Trigonal Ti4N3 from first principles

The starting structure is a calculated one, made by putting other elements into a structure from the Materials Project or the Crystallography Open Database and relaxing it with the learned potential PET-OMat.

Our DFT code relaxed the cell in r2SCAN, with our DFT code's soft PAW datasets, plane waves to 500 eV, Gaussian smearing of 0.1 eV. That geometry also served for the hybrid HSE06 (our DFT code). A copy was also relaxed with PBEsol (our DFT code) and the machine-learned potential MACE-MPA-0.

Computing times, on virtual CPUs of a shared AMD EPYC server
Method | k-points | One run
r2SCAN (our DFT code) | 15×15×15 | 80 s on 1 CPU
r2SCAN (VASP) | 15×15×15 | not given
PBEsol (our DFT code) | 15×15×15 | 59 s on 1 CPU
OFR2 (VASP) | 15×15×15 | not given
r2SCAN (our DFT code, second run) | 15×15×15 | 70 s on 1 CPU
HSE06 (our DFT code) | 14×14×14 | 58 s on 16 CPUs
MACE-MPA-0 | n/a | under 1 s on 1 CPU
One run is the wall time to compute the 7-atom cell from scratch, at fixed geometry with those k-points, plus any analysis of its bands, orbitals and charges, which differs between methods.

HSE06 tends to make a metal's bands too wide and its moments too large, so a GGA is often nearer to measurement. The density of states is a broadened average over interpolated bands, and can be 20% or more from the value at the Fermi level itself.

The crystal is trigonal (R-3m). Its primitive cell in POSCAR format:
Ti4N3
1.0
-2.9921 0 0
1.496 -2.5912 0
1.496 0.8637 9.6365
N Ti
3 4
Direct
0 0 0
0.8366 0.4183 0.2549
0.1634 0.5817 0.7451
0.2502 0.1251 0.3753
0.7498 0.8749 0.6247
0.5805 0.2903 0.8708
0.4195 0.7097 0.1292

Formation energy (eV/atom): r2SCAN gives −1.757, PBEsol gives −1.735, MACE-MPA-0 gives −1.595
Volume per atom (Å³): r2SCAN gives 10.67, PBEsol gives 10.46, MACE-MPA-0 gives 10.74
Density of states at E_F (states/eV per atom): r2SCAN gives 0.51, HSE06 gives 0.34, PBEsol gives 0.58
Highest phonon at Γ (cm⁻¹): PBEsol gives 615, MACE-MPA-0 gives 569

It has no band gap in r2SCAN, and the states at the Fermi level are mainly Ti d. It has none in HSE06 either.

At 0 K, PBEsol finds it unstable against strain.